Relaxed structures: PbBi2Te4

In PbBi2Te4, a fraction x of the Te atoms was replaced by Se. Every composition used one cell of 14 atoms with 8 of these sites, and the atoms and the lattice relaxed.

PbBi2Te4 (C2/m), relaxed in r2SCAN+rVV10 (VASP):
{"group": "C2/m", "cell": {"a": 7.708, "b": 4.447, "c": 14.504, "beta": 100.23}, "sites": [["Bi", "4i", 0.0741, 0.5, 0.7213], ["Pb", "2a", 0, 0, 0], ["Te", "4i", 0.1321, 0, 0.3964], ["Te", "4i", 0.2121, 0.5, 0.1368]]}

PbBi2Te4 (C2/m), relaxed in rev-vdW-DF2 (VASP):
{"group": "C2/m", "cell": {"a": 7.749, "b": 4.469, "c": 14.297, "beta": 100.43}, "sites": [["Bi", "4i", 0.0729, 0.5, 0.7171], ["Pb", "2a", 0, 0, 0], ["Te", "4i", 0.1345, 0, 0.4037], ["Te", "4i", 0.2129, 0.5, 0.1391]]}

PbBi2Te3Se (Pm), relaxed in rev-vdW-DF2 (VASP):
{"group": "Pm", "cell": {"a": 7.633, "b": 4.408, "c": 14.103, "beta": 100.43}, "sites": [["Bi", "1a", 0.4206, 0, 0.2794], ["Bi", "1a", 0.5823, 0, 0.7159], ["Bi", "1b", 0.0611, 0.5, 0.7108], ["Bi", "1b", 0.932, 0.5, 0.2802], ["Pb", "1a", 0.0167, 0, 0.0098], ["Pb", "1b", 0.4873, 0.5, 0.0011], ["Se", "1a", 0.8649, 0, 0.6042], ["Se", "1b", 0.2153, 0.5, 0.1408], ["Te", "1a", 0.1323, 0, 0.407], ["Te", "1a", 0.2821, 0, 0.853], ["Te", "1a", 0.7097, 0, 0.1362], ["Te", "1b", 0.3679, 0.5, 0.593], ["Te", "1b", 0.6362, 0.5, 0.4013], ["Te", "1b", 0.7916, 0.5, 0.8674]]}

PbBi2Te2Se2 (P2/m), relaxed in rev-vdW-DF2 (VASP):
{"group": "P2/m", "cell": {"a": 7.483, "b": 4.346, "c": 14.071, "beta": 101.47}, "sites": [["Bi", "2m", 0.4275, 0, 0.2758], ["Bi", "2n", 0.0601, 0.5, 0.7101], ["Pb", "1a", 0, 0, 0], ["Pb", "1e", 0.5, 0.5, 0], ["Se", "2n", 0.2136, 0.5, 0.1372], ["Se", "2n", 0.3671, 0.5, 0.6144], ["Te", "2m", 0.1577, 0, 0.4162], ["Te", "2m", 0.2789, 0, 0.8592]]}

PbBi2TeSe3 (P2/m), relaxed in rev-vdW-DF2 (VASP):
{"group": "P2/m", "cell": {"a": 7.401, "b": 4.279, "c": 13.769, "beta": 101.08}, "sites": [["Bi", "2m", 0.4348, 0, 0.273], ["Bi", "2n", 0.0724, 0.5, 0.7235], ["Pb", "1a", 0, 0, 0], ["Pb", "1e", 0.5, 0.5, 0], ["Se", "2m", 0.2848, 0, 0.8662], ["Se", "2n", 0.2139, 0.5, 0.1361], ["Se", "2n", 0.3643, 0.5, 0.6122], ["Te", "2m", 0.1475, 0, 0.4072]]}

PbBi2Se4 (C2/m), relaxed in r2SCAN+rVV10 (VASP):
{"group": "C2/m", "cell": {"a": 7.272, "b": 4.197, "c": 13.567, "beta": 100.32}, "sites": [["Bi", "4i", 0.0726, 0.5, 0.7177], ["Pb", "2a", 0, 0, 0], ["Se", "4i", 0.1322, 0, 0.3961], ["Se", "4i", 0.2128, 0.5, 0.1384]]}

PbBi2Se4 (C2/m), relaxed in rev-vdW-DF2 (VASP):
{"group": "C2/m", "cell": {"a": 7.31, "b": 4.219, "c": 13.432, "beta": 100.49}, "sites": [["Bi", "4i", 0.0717, 0.5, 0.7143], ["Pb", "2a", 0, 0, 0], ["Se", "4i", 0.1343, 0, 0.4024], ["Se", "4i", 0.2134, 0.5, 0.1402]]}
